Relaxed structures: Sb2AsPF

In Sb2AsPF, a fraction x of the P atoms was replaced by N. Every composition used one cell of 10 atoms with 2 of these sites, and the atoms and the lattice relaxed.

Sb2AsPF (C2/m), unstable to distortion according to a learned potential, relaxed in PBE (VASP):
{"group": "C2/m", "cell": {"a": 11.397, "b": 3.942, "c": 11.898, "beta": 114.58}, "sites": [["As", "4i", 0.1105, 0, 0.5028], ["F", "4i", 0.0768, 0.5, 0.7296], ["P", "4i", 0.1812, 0.5, 0.0896], ["Sb", "4i", 0.098, 0, 0.9293], ["Sb", "4i", 0.2224, 0.5, 0.6721]]}
